Relaxed structures: MgCdZn4O6

In MgCdZn4O6, one Zn atom in 12 (site 1 of 2) was replaced by Li, Al or Ga. All runs used one cell of 36 atoms, in which the atoms and the lattice relaxed.

Li substituting for Zn (site 1 of 2) in MgCdZn4O6 (P3), 1 in 12, relaxed in r2SCAN:
36
Lattice="5.7089 0.0048 5.252 -2.8518 4.9482 5.2537 -2.857 -4.9475 5.2502" pbc="T T T"
O -0.003 0.007 1.98
O -2.077 -3.291 4.577
O 1.028 -1.505 4.571
O -1.811 -0.156 4.585
O 3.88 -0.127 4.598
O 0.8 1.644 4.598
O -1.809 3.468 4.613
Mg 0.004 -0.001 5.247
Zn -2.86 -1.646 5.28
O -2.817 -1.653 7.223
O 2.853 -1.653 7.222
O -0.005 -0.004 7.223
O 0.008 3.301 7.232
O -0.006 -3.302 7.448
O -2.853 1.649 7.428
O 2.83 1.61 7.482
Zn -1.965 -3.275 7.881
Zn 0.971 -1.616 7.872
Zn -1.904 -0.057 7.861
Zn 3.815 -0.033 7.873
Zn 0.914 1.646 7.872
Zn -1.879 3.335 7.853
O 1.039 -1.49 9.825
O -1.802 -0.146 9.828
O 0.769 1.647 9.838
Cd 2.872 1.686 10.398
Cd 0.013 -3.267 10.541
Zn -2.87 -1.644 10.474
Mg 0.007 -0.001 10.531
Cd -2.856 1.639 10.466
Zn 0 3.304 10.491
O -0.025 0.036 12.479
Zn -1.852 -0.04 13.132
Zn 0.9 1.621 13.113
Li 0.98 -1.592 13.175
Mg 0.004 0.006 15.743

Li substituting for Zn (site 1 of 2) in MgCdZn4O6 (P3), 1 in 12, relaxed in PBEsol:
36
Lattice="5.6963 0.0052 5.2618 -2.8454 4.9383 5.2638 -2.8506 -4.9368 5.2595" pbc="T T T"
O -0.004 0.007 1.992
O -2.064 -3.278 4.58
O 1.025 -1.512 4.575
O -1.818 -0.149 4.589
O 3.864 -0.123 4.601
O 0.804 1.647 4.6
O -1.804 3.456 4.615
Zn -2.854 -1.643 5.292
Mg 0.002 -0.001 5.26
O -2.811 -1.649 7.232
O 2.846 -1.649 7.231
O -0.004 -0.004 7.243
O 0.009 3.294 7.244
O -2.847 1.646 7.433
O -0.006 -3.295 7.452
O 2.826 1.612 7.484
Zn -1.959 -3.265 7.896
Zn 0.969 -1.614 7.888
Zn -1.901 -0.056 7.877
Zn 3.803 -0.03 7.889
Zn 0.917 1.643 7.888
Zn -1.875 3.326 7.87
O 1.035 -1.499 9.84
O -1.805 -0.14 9.842
O 0.778 1.647 9.851
Cd 2.869 1.687 10.431
Zn -2.864 -1.638 10.499
Mg -5.693 0.004 10.516
Cd -2.85 1.636 10.495
Zn 0.001 3.296 10.513
Cd 0.01 -3.263 10.566
Mg 0.008 0 10.554
O -0.023 0.034 12.509
Zn 0.9 1.619 13.139
Li 0.978 -1.593 13.198
Zn -1.848 -0.038 13.157

Al substituting for Zn (site 1 of 2) in MgCdZn4O6 (P3), 1 in 12, relaxed in r2SCAN:
36
Lattice="5.7062 0.0011 5.2905 -2.8503 4.9445 5.2885 -2.8505 -4.9427 5.2867" pbc="T T T"
O 0.001 -0.008 1.948
O -1.818 3.473 4.43
O -2.079 -3.298 4.62
O 1.039 -1.477 4.612
O 3.909 -0.159 4.602
O -1.817 -0.144 4.62
O 0.756 1.639 4.601
Cd 2.838 1.624 5.246
Cd 0.009 -3.279 5.269
Mg -0.004 -0.001 5.301
Cd -2.84 1.663 5.283
O -0.003 3.292 7.246
O -3.024 -1.642 7.331
O 2.86 -1.641 7.286
O 0.005 0.009 7.275
O 0 -3.3 7.511
O -2.849 1.646 7.5
O 2.951 1.811 7.546
Zn -1.951 -3.313 7.926
Zn 0.976 -1.606 7.946
Zn -1.871 -0.029 7.95
Zn 3.844 -0.033 7.943
Zn 0.906 1.663 7.946
Zn -1.875 3.338 7.947
O 1.021 -1.506 9.912
O -1.801 -0.144 9.912
O 0.79 1.632 9.91
Zn -2.85 -1.646 10.557
Zn 2.84 -1.645 10.572
Mg 0.01 -0.009 10.587
Zn 0.004 3.293 10.582
O 0.101 -0.154 12.6
Al 0.98 -1.604 13.229
Zn -1.894 -0.053 13.22
Zn 0.92 1.666 13.24
Mg 0.012 -0.002 15.848

Al substituting for Zn (site 1 of 2) in MgCdZn4O6 (P3), 1 in 12, relaxed in PBEsol:
36
Lattice="5.6952 0.0002 5.2983 -2.8445 4.9345 5.2951 -2.8441 -4.9335 5.2944" pbc="T T T"
O 0.002 -0.008 1.959
O -1.814 3.456 4.439
O -2.066 -3.287 4.623
O 1.036 -1.487 4.614
O 3.892 -0.152 4.606
O -1.82 -0.139 4.623
O 0.765 1.638 4.605
Cd 0.007 -3.273 5.285
Zn 2.849 -1.648 5.304
Mg -0.003 -0.003 5.313
Cd 2.834 1.622 5.263
Cd -2.834 1.658 5.291
O -3.005 -1.641 7.336
O 2.855 -1.64 7.293
O 0.006 0.007 7.293
O -0.003 3.285 7.251
O 0.003 -3.294 7.513
O -2.843 1.642 7.497
O 2.94 1.794 7.548
Zn -1.942 -3.308 7.94
Zn 0.976 -1.606 7.962
Zn -1.869 -0.027 7.961
Zn 3.835 -0.036 7.956
Zn 0.905 1.661 7.956
Zn -1.871 3.328 7.958
O 1.018 -1.511 9.926
O -1.806 -0.137 9.92
O 0.799 1.636 9.918
Zn -2.842 -1.643 10.573
Zn 2.836 -1.643 10.589
Mg -5.682 -0.004 10.577
Mg 0.008 -0.004 10.604
O 0.097 -0.149 12.622
Al 0.981 -1.608 13.246
Zn -1.891 -0.053 13.242
Zn 0.922 1.661 13.259

Ga substituting for Zn (site 1 of 2) in MgCdZn4O6 (P3), 1 in 12, relaxed in r2SCAN:
36
Lattice="5.7232 -0.0001 5.2957 -2.8608 4.9577 5.2947 -2.8593 -4.9555 5.2933" pbc="T T T"
O 0.003 -0.007 1.962
O -1.827 3.471 4.509
O -2.082 -3.312 4.624
O 1.04 -1.485 4.621
O 3.92 -0.161 4.608
O -1.817 -0.144 4.623
O 0.759 1.643 4.608
Zn 2.861 -1.655 5.297
Mg -0.003 -0.001 5.305
O -2.959 -1.647 7.315
O 2.865 -1.646 7.292
O 0.005 0.006 7.283
O -0.006 3.303 7.265
O 0.002 -3.304 7.522
O -2.86 1.653 7.516
O 2.919 1.748 7.531
Zn -1.947 -3.328 7.94
Zn 0.98 -1.608 7.953
Zn -1.87 -0.02 7.958
Zn 3.857 -0.048 7.951
Zn 0.893 1.664 7.953
Zn -1.883 3.347 7.957
O 1.026 -1.505 9.926
O -1.813 -0.143 9.921
O 0.787 1.642 9.918
Cd -0.011 -3.326 10.527
Mg 2.863 -4.953 10.584
Zn -2.847 -1.652 10.581
Zn 2.856 -1.652 10.564
Mg 0.003 -0.002 10.582
Cd 2.861 1.648 10.589
Cd -2.854 1.667 10.571
O 0.061 -0.089 12.594
Ga 0.982 -1.612 13.234
Zn -1.91 -0.047 13.238
Zn 0.922 1.68 13.253

Ga substituting for Zn (site 1 of 2) in MgCdZn4O6 (P3), 1 in 12, relaxed in PBEsol:
36
Lattice="5.713 -0.0007 5.303 -2.8552 4.9481 5.3009 -2.8533 -4.9461 5.3001" pbc="T T T"
O 0.003 -0.006 1.973
O -1.824 3.453 4.518
O -2.069 -3.301 4.626
O 1.038 -1.493 4.623
O 3.904 -0.155 4.613
O -1.82 -0.14 4.625
O 0.768 1.643 4.613
Cd 0.006 -3.284 5.291
Zn 2.856 -1.651 5.307
Mg -0.002 -0.003 5.316
O -2.943 -1.645 7.319
O 2.86 -1.645 7.298
O 0.006 0.005 7.299
O -0.005 3.297 7.27
O 0.005 -3.297 7.522
O -2.853 1.651 7.511
O 2.909 1.734 7.531
Zn -1.938 -3.321 7.953
Zn 0.979 -1.607 7.966
Zn -1.868 -0.017 7.968
Zn 3.849 -0.05 7.963
Zn 0.893 1.662 7.964
Zn -1.878 3.338 7.967
O 1.024 -1.511 9.937
O -1.818 -0.136 9.928
O 0.794 1.645 9.926
Cd -0.009 -3.319 10.55
Mg 2.859 -4.944 10.603
Zn -2.839 -1.649 10.596
Zn 2.852 -1.65 10.58
Mg 0.002 0 10.598
Cd 2.856 1.642 10.606
O 0.058 -0.083 12.616
Ga 0.982 -1.614 13.251
Zn -1.907 -0.046 13.258
Zn 0.925 1.677 13.271
